Crystal record: IrRhIn2 (Pmmm)

The starting structure is a calculated one from the Alexandria database (agm003179813).

How was it computed?
r2SCAN: meta-GGA DFT, gave the structure
PBEsol: plane-wave DFT, relaxed for itself

Computing times, on virtual CPUs of a shared AMD EPYC server
Method | k-points | One run
r2SCAN | 12×11×6 | 54 s on 1 CPU
PBEsol | 12×11×6 | 39 s on 1 CPU
r2SCAN+SOC | 12×11×6 | 94 s on 1 CPU
HSE06 | 10×9×5 | 44 s on 4 CPUs
One run is the wall time to compute the 4-atom cell from scratch, at fixed geometry with those k-points, plus any analysis of its bands, orbitals and charges, which differs between methods.

The plasma energy is the unscreened one, from the bands' slopes on the Fermi surface, which was sampled on a fine grid of its own, and not on the k-mesh. It is not the plasmon's energy, which is shifted by transitions between bands. Among metals that have been measured, Drude fits to optical data mostly come within 10% of such values for simple and noble metals. They are up to about 40% lower for transition metals and their compounds, and lower still for strongly correlated ones. The mean over directions is a root mean square. Spin-orbit coupling can matter with Ir: in tests on metals with 5d elements, it lowered the plasma energy by 5% typically and 17% at most. The product ρλ of resistivity and mean free path follows from the Fermi surface alone, which was sampled on a fine grid of its own, and not on the k-mesh. It assumes one mean free path λ for all electrons, and gives neither ρ nor λ by itself. The smaller it is, the less resistivity a thin film's or wire's surfaces add. As a guide to real films it is rough: among metals that have been measured, fits to resistivity against thickness match it for some, and are larger for most, at times tenfold. The mean over directions is a harmonic one. Spin-orbit coupling can matter with Ir: in tests on W and Pt, it raised ρλ by 10 to 25%.

Where are the atoms?
The crystal is orthorhombic (Pmmm). Its primitive cell in POSCAR format:
IrRhIn2
1.0
3.1054 0 0
0 3.4401 0
0 0 6.2168
Rh In Ir
1 2 1
Direct
0 0 0
0.5 0.5 0.2485
0.5 0.5 0.7515
0 0 0.5

What is known of its stability?
At 0 K, PBEsol finds no imaginary vibration in a supercell of 128 atoms. The machine-learned potential PET-MAD-S 1.6 relaxes the crystal into a higher symmetry, or very nearly so.

What does the calculation predict?
Property | Method and value
Formation energy (eV/atom) | r2SCAN gives −0.330, PBEsol gives −0.241
Volume per atom (Å³) | r2SCAN gives 16.60, PBEsol gives 16.38
Drude plasma energy (mean over directions), in eV | r2SCAN gives 5.33, PBEsol gives 5.33
Resistivity times mean free path, ρλ (mean over directions), in 10⁻¹⁶ Ω m² | r2SCAN gives 14.5, PBEsol gives 14.0

It has no band gap in r2SCAN, and the states at the Fermi level are mainly Ir d and Rh d. It has none in HSE06 either.